Relaxed structures: Zr4Al

Films of Zr4Al with (110) faces were cut to different thicknesses. Each has the bulk's composition, and bare surfaces. Indices refer to the conventional cell of the ordered crystal (I4/m). On the cubic axes of the simpler crystal in which Al and Zr aren't told apart, (110) is of the type {210}. The in-plane lattice was held at the bulk's, and all atoms relaxed.

Zr4Al (I4/m), relaxed in PBEsol:
{"group": "I4/m", "cell": {"a": 7.009, "c": 4.25}, "sites": [["Al", "2a", 0, 0, 0], ["Zr", "8h", 0.1095, 0.7011, 0.5]]}

The (110) surface of Zr4Al (I4/m), 5.0 Å film, relaxed in r2SCAN:
5
Lattice="4.3218 0 0 -2.1609 5.0078 0 0 0 17.0396" pbc="T T F"
Zr 2.161 4.067 6.821
Zr 0 1.992 7.558
Al 2.161 0 8.52
Zr 2.161 3.016 9.482
Zr 0 0.941 10.218

The (110) surface of Zr4Al (I4/m), 5.0 Å film, relaxed in PBEsol:
5
Lattice="4.2498 0 0 -2.1249 4.9562 0 0 0 17.0396" pbc="T T F"
Zr 2.125 4.018 6.848
Zr 0 1.969 7.561
Al 2.125 0 8.52
Zr 2.125 2.988 9.479
Zr 0 0.938 10.192

The (110) surface of Zr4Al (I4/m), 9.9 Å film, relaxed in r2SCAN:
10
Lattice="4.3218 0 0 -2.1609 5.0078 0 0 0 21.9989" pbc="T T F"
Zr 2.161 4.072 6.697
Zr 0 1.956 7.549
Al 0 4.892 8.521
Zr 2.161 2.907 9.49
Zr 0 0.856 10.348
Zr 0 4.152 11.651
Zr 2.161 2.101 12.509
Al 0 0.116 13.478
Zr 0 3.052 14.45
Zr 2.161 0.936 15.301

The (110) surface of Zr4Al (I4/m), 9.9 Å film, relaxed in PBEsol:
10
Lattice="4.2498 0 0 -2.1249 4.9562 0 0 0 21.9989" pbc="T T F"
Zr 2.125 4.031 6.752
Zr 0 1.939 7.58
Al 0 4.854 8.546
Zr 2.125 2.883 9.512
Zr 0 0.851 10.351
Zr 0 4.106 11.647
Zr 2.125 2.074 12.487
Al 0 0.102 13.453
Zr 0 3.017 14.419
Zr 2.125 0.926 15.247

The (110) surface of Zr4Al (I4/m), 14.9 Å film, relaxed in r2SCAN:
15
Lattice="4.3218 0 0 -2.1609 5.0078 0 0 0 26.9582" pbc="T T F"
Zr 2.161 4.065 6.662
Zr 0 1.97 7.538
Al 0 4.89 8.495
Zr 2.161 2.893 9.474
Zr 0 0.861 10.369
Zr 0 4.088 11.545
Zr 2.161 2.019 12.516
Al 0 0 13.479
Zr 0 2.989 14.442
Zr 2.161 0.92 15.413
Zr 2.161 4.147 16.589
Zr 0 2.115 17.484
Al 2.161 0.118 18.463
Zr 2.161 3.037 19.42
Zr 0 0.943 20.296

The (110) surface of Zr4Al (I4/m), 14.9 Å film, relaxed in PBEsol:
15
Lattice="4.2498 0 0 -2.1249 4.9562 0 0 0 26.9582" pbc="T T F"
Zr 2.125 4.018 6.733
Zr 0 1.942 7.592
Al 0 4.846 8.541
Zr 2.125 2.867 9.515
Zr 0 0.853 10.398
Zr 0 4.044 11.573
Zr 2.125 1.991 12.52
Al 0 0 13.479
Zr 0 2.965 14.438
Zr 2.125 0.913 15.385
Zr 2.125 4.103 16.56
Zr 0 2.09 17.443
Al 2.125 0.11 18.417
Zr 2.125 3.015 19.366
Zr 0 0.939 20.225

The (110) surface of Zr4Al (I4/m), 19.8 Å film, relaxed in r2SCAN:
20
Lattice="4.3218 0 0 -2.1609 5.0078 0 0 0 31.9174" pbc="T T F"
Zr 2.161 4.046 6.636
Zr 0 1.951 7.517
Al 0 4.873 8.472
Zr 2.161 2.876 9.45
Zr 0 0.849 10.359
Zr 0 4.069 11.505
Zr 2.161 2.015 12.502
Al 2.161 4.994 13.455
Zr 0 2.96 14.428
Zr 2.161 0.921 15.439
Zr 2.161 4.087 16.479
Zr 0 2.048 17.49
Al 2.161 0.013 18.462
Zr 2.161 2.993 19.415
Zr 0 0.939 20.412
Zr 0 4.158 21.559
Zr 2.161 2.132 22.467
Al 0 0.135 23.446
Zr 0 3.057 24.4
Zr 2.161 0.961 25.281

The (110) surface of Zr4Al (I4/m), 19.8 Å film, relaxed in PBEsol:
20
Lattice="4.2498 0 0 -2.1249 4.9562 0 0 0 31.9174" pbc="T T F"
Zr 2.125 3.992 6.734
Zr 0 1.915 7.595
Al 0 4.82 8.545
Zr 2.125 2.839 9.517
Zr 0 0.834 10.41
Zr 0 4.02 11.563
Zr 2.125 1.979 12.528
Al 2.125 4.934 13.481
Zr 0 2.924 14.452
Zr 2.125 0.903 15.425
Zr 2.125 4.053 16.493
Zr 0 2.032 17.465
Al 2.125 0.022 18.436
Zr 2.125 2.977 19.39
Zr 0 0.936 20.354
Zr 0 4.122 21.507
Zr 2.125 2.117 22.401
Al 0 0.136 23.372
Zr 0 3.042 24.322
Zr 2.125 0.964 25.183
